Relaxed structures: AlAs

Biaxial strain was applied to AlAs in the (0001) plane. Positive strain is tensile. The atoms and the rest of the lattice relaxed, so that the only stress is the imposed one.

AlAs (P63/mmc), relaxed in optB88-vdW (SIESTA):
{"group": "P6_3/mmc", "cell": {"a": 3.817, "c": 6.083}, "sites": [["Al", "2a", 0, 0, 0], ["As", "2c", "1/3", "2/3", 0.25]]}

AlAs (P63/mmc), -2.4% biaxial strain in the (0001) plane, relaxed in r2SCAN (our DFT code):
{"group": "P6_3/mmc", "cell": {"a": 3.671, "c": 6.012}, "sites": [["Al", "2a", 0, 0, 0], ["As", "2c", "1/3", "2/3", 0.25]]}

AlAs (P63/mmc), -2.4% biaxial strain in the (0001) plane, relaxed in PBEsol (VASP):
{"group": "P6_3/mmc", "cell": {"a": 3.653, "c": 6.065}, "sites": [["Al", "2a", 0, 0, 0], ["As", "2c", "1/3", "2/3", 0.25]]}

AlAs (P63/mmc), -2.4% biaxial strain in the (0001) plane, relaxed in LDA (our DFT code):
{"group": "P6_3/mmc", "cell": {"a": 3.622, "c": 6.013}, "sites": [["Al", "2a", 0, 0, 0], ["As", "2c", "1/3", "2/3", 0.25]]}

AlAs (P63/mmc), -2.4% biaxial strain in the (0001) plane, relaxed in r2SCAN-L (VASP):
{"group": "P6_3/mmc", "cell": {"a": 3.677, "c": 6.025}, "sites": [["Al", "2a", 0, 0, 0], ["As", "2c", "1/3", "2/3", 0.25]]}

AlAs (P63/mmc), -2.4% biaxial strain in the (0001) plane, relaxed in SCAN (GPAW):
{"group": "P6_3/mmc", "cell": {"a": 3.675, "c": 5.987}, "sites": [["Al", "2a", 0, 0, 0], ["As", "2c", "1/3", "2/3", 0.25]]}

AlAs (P63/mmc), -2.4% biaxial strain in the (0001) plane, relaxed in HSE06 (our DFT code):
{"group": "P6_3/mmc", "cell": {"a": 3.657, "c": 6.021}, "sites": [["Al", "2a", 0, 0, 0], ["As", "2c", "1/3", "2/3", 0.25]]}

AlAs (P63/mmc), -2.4% biaxial strain in the (0001) plane, relaxed in optB88-vdW (SIESTA):
{"group": "P6_3/mmc", "cell": {"a": 3.726, "c": 6.189}, "sites": [["Al", "2a", 0, 0, 0], ["As", "2c", "1/3", "2/3", 0.25]]}

AlAs (P63/mmc), -1.2% biaxial strain in the (0001) plane, relaxed in r2SCAN (our DFT code):
{"group": "P6_3/mmc", "cell": {"a": 3.716, "c": 5.964}, "sites": [["Al", "2a", 0, 0, 0], ["As", "2c", "1/3", "2/3", 0.25]]}

AlAs (P63/mmc), -1.2% biaxial strain in the (0001) plane, relaxed in PBEsol (VASP):
{"group": "P6_3/mmc", "cell": {"a": 3.698, "c": 6.015}, "sites": [["Al", "2a", 0, 0, 0], ["As", "2c", "1/3", "2/3", 0.25]]}

AlAs (P63/mmc), -1.2% biaxial strain in the (0001) plane, relaxed in LDA (our DFT code):
{"group": "P6_3/mmc", "cell": {"a": 3.666, "c": 5.963}, "sites": [["Al", "2a", 0, 0, 0], ["As", "2c", "1/3", "2/3", 0.25]]}

AlAs (P63/mmc), -1.2% biaxial strain in the (0001) plane, relaxed in r2SCAN-L (VASP):
{"group": "P6_3/mmc", "cell": {"a": 3.722, "c": 5.97}, "sites": [["Al", "2a", 0, 0, 0], ["As", "2c", "1/3", "2/3", 0.25]]}

AlAs (P63/mmc), -1.2% biaxial strain in the (0001) plane, relaxed in SCAN (GPAW):
{"group": "P6_3/mmc", "cell": {"a": 3.72, "c": 5.93}, "sites": [["Al", "2a", 0, 0, 0], ["As", "2c", "1/3", "2/3", 0.25]]}

AlAs (P63/mmc), -1.2% biaxial strain in the (0001) plane, relaxed in HSE06 (our DFT code):
{"group": "P6_3/mmc", "cell": {"a": 3.702, "c": 5.975}, "sites": [["Al", "2a", 0, 0, 0], ["As", "2c", "1/3", "2/3", 0.25]]}

AlAs (P63/mmc), -1.2% biaxial strain in the (0001) plane, relaxed in optB88-vdW (SIESTA):
{"group": "P6_3/mmc", "cell": {"a": 3.772, "c": 6.138}, "sites": [["Al", "2a", 0, 0, 0], ["As", "2c", "1/3", "2/3", 0.25]]}

AlAs (P63/mmc), +1.2% biaxial strain in the (0001) plane, relaxed in r2SCAN (our DFT code):
{"group": "P6_3/mmc", "cell": {"a": 3.806, "c": 5.863}, "sites": [["Al", "2a", 0, 0, 0], ["As", "2c", "1/3", "2/3", 0.25]]}

AlAs (P63/mmc), +1.2% biaxial strain in the (0001) plane, relaxed in PBEsol (VASP):
{"group": "P6_3/mmc", "cell": {"a": 3.788, "c": 5.888}, "sites": [["Al", "2a", 0, 0, 0], ["As", "2c", "1/3", "2/3", 0.25]]}

AlAs (P63/mmc), +1.2% biaxial strain in the (0001) plane, relaxed in LDA (our DFT code):
{"group": "P6_3/mmc", "cell": {"a": 3.755, "c": 5.842}, "sites": [["Al", "2a", 0, 0, 0], ["As", "2c", "1/3", "2/3", 0.25]]}

AlAs (P63/mmc), +1.2% biaxial strain in the (0001) plane, relaxed in r2SCAN-L (VASP):
{"group": "P6_3/mmc", "cell": {"a": 3.812, "c": 5.86}, "sites": [["Al", "2a", 0, 0, 0], ["As", "2c", "1/3", "2/3", 0.25]]}

AlAs (P63/mmc), +1.2% biaxial strain in the (0001) plane, relaxed in SCAN (GPAW):
{"group": "P6_3/mmc", "cell": {"a": 3.81, "c": 5.839}, "sites": [["Al", "2a", 0, 0, 0], ["As", "2c", "1/3", "2/3", 0.25]]}

AlAs (P63/mmc), +1.2% biaxial strain in the (0001) plane, relaxed in HSE06 (our DFT code):
{"group": "P6_3/mmc", "cell": {"a": 3.792, "c": 5.872}, "sites": [["Al", "2a", 0, 0, 0], ["As", "2c", "1/3", "2/3", 0.25]]}

AlAs (P63/mmc), +1.2% biaxial strain in the (0001) plane, relaxed in optB88-vdW (SIESTA):
{"group": "P6_3/mmc", "cell": {"a": 3.863, "c": 6.025}, "sites": [["Al", "2a", 0, 0, 0], ["As", "2c", "1/3", "2/3", 0.25]]}

AlAs (P63/mmc), +2.4% biaxial strain in the (0001) plane, relaxed in r2SCAN (our DFT code):
{"group": "P6_3/mmc", "cell": {"a": 3.851, "c": 5.833}, "sites": [["Al", "2a", 0, 0, 0], ["As", "2c", "1/3", "2/3", 0.25]]}

AlAs (P63/mmc), +2.4% biaxial strain in the (0001) plane, relaxed in PBEsol (VASP):
{"group": "P6_3/mmc", "cell": {"a": 3.833, "c": 5.848}, "sites": [["Al", "2a", 0, 0, 0], ["As", "2c", "1/3", "2/3", 0.25]]}

AlAs (P63/mmc), +2.4% biaxial strain in the (0001) plane, relaxed in LDA (our DFT code):
{"group": "P6_3/mmc", "cell": {"a": 3.8, "c": 5.801}, "sites": [["Al", "2a", 0, 0, 0], ["As", "2c", "1/3", "2/3", 0.25]]}

AlAs (P63/mmc), +2.4% biaxial strain in the (0001) plane, relaxed in r2SCAN-L (VASP):
{"group": "P6_3/mmc", "cell": {"a": 3.857, "c": 5.827}, "sites": [["Al", "2a", 0, 0, 0], ["As", "2c", "1/3", "2/3", 0.25]]}

AlAs (P63/mmc), +2.4% biaxial strain in the (0001) plane, relaxed in SCAN (GPAW):
{"group": "P6_3/mmc", "cell": {"a": 3.855, "c": 5.81}, "sites": [["Al", "2a", 0, 0, 0], ["As", "2c", "1/3", "2/3", 0.25]]}

AlAs (P63/mmc), +2.4% biaxial strain in the (0001) plane, relaxed in HSE06 (our DFT code):
{"group": "P6_3/mmc", "cell": {"a": 3.837, "c": 5.841}, "sites": [["Al", "2a", 0, 0, 0], ["As", "2c", "1/3", "2/3", 0.25]]}

AlAs (P63/mmc), +2.4% biaxial strain in the (0001) plane, relaxed in optB88-vdW (SIESTA):
{"group": "P6_3/mmc", "cell": {"a": 3.909, "c": 5.988}, "sites": [["Al", "2a", 0, 0, 0], ["As", "2c", "1/3", "2/3", 0.25]]}

AlAs (P63/mmc), +2.4% biaxial strain in the (0001) plane, other dimensions held, relaxed in r2SCAN (our DFT code):
{"group": "P6_3/mmc", "cell": {"a": 3.851, "c": 5.902}, "sites": [["Al", "2a", 0, 0, 0], ["As", "2c", "1/3", "2/3", 0.25]]}

AlAs (P63/mmc), +2.4% biaxial strain in the (0001) plane, other dimensions held, relaxed in PBEsol (VASP):
{"group": "P6_3/mmc", "cell": {"a": 3.833, "c": 5.954}, "sites": [["Al", "2a", 0, 0, 0], ["As", "2c", "1/3", "2/3", 0.25]]}

AlAs (P63/mmc), +2.4% biaxial strain in the (0001) plane, other dimensions held, relaxed in LDA (our DFT code):
{"group": "P6_3/mmc", "cell": {"a": 3.8, "c": 5.902}, "sites": [["Al", "2a", 0, 0, 0], ["As", "2c", "1/3", "2/3", 0.25]]}

AlAs (P63/mmc), +2.4% biaxial strain in the (0001) plane, other dimensions held, relaxed in r2SCAN-L (VASP):
{"group": "P6_3/mmc", "cell": {"a": 3.857, "c": 5.9}, "sites": [["Al", "2a", 0, 0, 0], ["As", "2c", "1/3", "2/3", 0.25]]}

AlAs (P63/mmc), +2.4% biaxial strain in the (0001) plane, other dimensions held, relaxed in SCAN (GPAW):
{"group": "P6_3/mmc", "cell": {"a": 3.855, "c": 5.878}, "sites": [["Al", "2a", 0, 0, 0], ["As", "2c", "1/3", "2/3", 0.25]]}

AlAs (P63/mmc), +2.4% biaxial strain in the (0001) plane, other dimensions held, relaxed in HSE06 (our DFT code):
{"group": "P6_3/mmc", "cell": {"a": 3.837, "c": 5.923}, "sites": [["Al", "2a", 0, 0, 0], ["As", "2c", "1/3", "2/3", 0.25]]}

AlAs (P63/mmc), +2.4% biaxial strain in the (0001) plane, other dimensions held, relaxed in optB88-vdW (SIESTA):
{"group": "P6_3/mmc", "cell": {"a": 3.909, "c": 6.083}, "sites": [["Al", "2a", 0, 0, 0], ["As", "2c", "1/3", "2/3", 0.25]]}
